Relaxed structures: Pb3Zn2Te5

In Pb3Zn2Te5, every Pb atom was replaced by Sn or Eu. Each began in the structure of Pb3Zn2Te5, and the atoms and the lattice relaxed within its symmetry.

Sn3Zn2Te5 (R-3m), unstable to distortion according to a learned potential, relaxed in PBEsol (VASP):
{"group": "R-3m", "cell": {"a": 4.254, "c": 52.538}, "sites": [["Sn", "3a", 0, 0, 0], ["Sn", "6c", 0, 0, 0.4058], ["Te", "3b", 0, 0, 0.5], ["Te", "6c", 0, 0, 0.1084], ["Te", "6c", 0, 0, 0.2971], ["Zn", "6c", 0, 0, 0.1959]]}

Sn3Zn2Te5 (R-3m), held on the lattice of Pb3Zn2Te5, relaxed in r2SCAN (VASP):
{"group": "R-3m", "cell": {"a": 4.359, "c": 54.689}, "sites": [["Sn", "3a", 0, 0, 0], ["Sn", "6c", 0, 0, 0.4054], ["Te", "3b", 0, 0, 0.5], ["Te", "6c", 0, 0, 0.1077], ["Te", "6c", 0, 0, 0.2974], ["Zn", "6c", 0, 0, 0.1962]]}

Sn3Zn2Te5 (R-3m), held on the lattice of Pb3Zn2Te5, relaxed in PBEsol (VASP):
{"group": "R-3m", "cell": {"a": 4.298, "c": 53.96}, "sites": [["Sn", "3a", 0, 0, 0], ["Sn", "6c", 0, 0, 0.4057], ["Te", "3b", 0, 0, 0.5], ["Te", "6c", 0, 0, 0.1082], ["Te", "6c", 0, 0, 0.2972], ["Zn", "6c", 0, 0, 0.196]]}
